Relaxed structures: TiPdSi2

Films of TiPdSi2 with (010) faces were cut to different thicknesses. Each has the bulk's composition, and bare surfaces. Indices refer to the conventional cell of the ordered crystal (Pmc21). The in-plane lattice was held at the bulk's, and all atoms relaxed.

TiPdSi2 (Pmc21), relaxed in PBE (VASP):
{"group": "Pmc2_1", "cell": {"a": 3.735, "b": 4.803, "c": 6.686}, "sites": [["Pd", "2a", 0, 0.1204, 0.6748], ["Si", "2a", 0, 0.3978, 0.0502], ["Si", "2b", 0.5, 0.0949, 0.9485], ["Ti", "2b", 0.5, 0.3923, 0.3265]]}

The (010) surface of TiPdSi2 (Pmc21), 4.8 Å film, relaxed in PBE (VASP):
8
Lattice="6.6858 0 0 0 3.7342 0 0 0 16.8935" pbc="T T F"
Si 0.242 1.867 6.464
Pd 1.938 0 6.838
Ti 4.729 1.867 7.892
Si 6.462 0 7.978
Si 3.119 0 8.916
Ti 1.387 1.867 9.001
Pd 5.281 0 10.055
Si 3.585 1.867 10.43

The (010) surface of TiPdSi2 (Pmc21), 9.6 Å film, relaxed in PBE (VASP):
16
Lattice="6.6858 0 0 0 3.7342 0 0 0 21.6976" pbc="T T F"
Si 0.192 1.867 6.41
Pd 1.854 0 6.865
Si 6.375 0 7.918
Ti 4.672 1.867 7.896
Si 3.121 0 8.878
Ti 1.279 1.867 9.048
Pd 5.568 0 10.226
Si 3.682 1.867 10.355
Si 0.339 1.867 11.343
Pd 2.225 0 11.472
Ti 4.622 1.867 12.65
Si 6.464 0 12.82
Si 3.032 0 13.779
Ti 1.329 1.867 13.801
Pd 5.197 0 14.832
Si 3.535 1.867 15.288

The (010) surface of TiPdSi2 (Pmc21), 14.4 Å film, relaxed in PBE (VASP):
24
Lattice="6.6858 0 0 0 3.7342 0 0 0 26.5016" pbc="T T F"
Si 0.149 1.867 6.407
Pd 1.824 0 6.862
Si 6.339 0 7.921
Ti 4.626 1.867 7.9
Si 3.093 0 8.885
Ti 1.245 1.867 9.015
Pd 5.572 0 10.258
Si 3.717 1.867 10.366
Si 0.385 1.867 11.33
Pd 2.224 0 11.426
Ti 4.547 1.867 12.714
Si 6.394 0 12.768
Si 3.051 0 13.734
Ti 1.204 1.867 13.787
Pd 5.567 0 15.075
Si 3.727 1.867 15.171
Si 0.374 1.867 16.136
Pd 2.229 0 16.244
Ti 4.588 1.867 17.486
Si 6.436 0 17.617
Si 2.996 0 18.58
Ti 1.284 1.867 18.601
Pd 5.167 0 19.64
Si 3.492 1.867 20.094
